Orthorhombic PbCd2S3 from first principles

PbCd2S3 was modelled from SrCd2S3 (Cmmm; itself made from SrCu2O3 by substitution) by replacing Sr by Pb.

PBEsol: plane-wave DFT (VASP), gave the structure
PET-OMat-S: machine-learned potential, relaxed for itself

Computing times, on virtual CPUs of a shared server
Method | k-points | One run
PBEsol (VASP) | 7×7×9 | 3.6 min on 1 CPU
PET-OMat-S | n/a | under 1 s on 1 CPU
One run is the wall time to compute the 6-atom cell from scratch, at fixed geometry with those k-points, plus any analysis of its bands, orbitals and charges, which differs between methods.

A machine-learned potential finds that this structure, once disturbed, distorts and gains at least 227 meV per atom. The formation energy's elemental references include the S8 molecule.

Method | Formation energy (eV/atom) | Volume per atom (Å³) | Highest TO phonon at Γ (cm⁻¹)
PBEsol | −0.278 | 24.38 | n/a
PET-OMat-S | −0.296 | 26.31 | 282

It has no band gap in PBEsol.

At 0 K, local-orbital WC in the program SIESTA finds it unstable, with imaginary vibration at the zone centre (down to 108i cm⁻¹).

The crystal is orthorhombic (Cmmm). Its primitive cell in POSCAR format:
PbCd2S3
1.0
2.5759 -7.4607 0
2.5759 7.4607 0
0 0 3.8051
S Pb Cd
3 1 2
Direct
0.1611 0.8389 0
0.8389 0.1611 0
0.5 0.5 0
0 0 0.5
0.6692 0.3308 0
0.3308 0.6692 0

Cd has 4 S at 2.52 to 2.58 Å.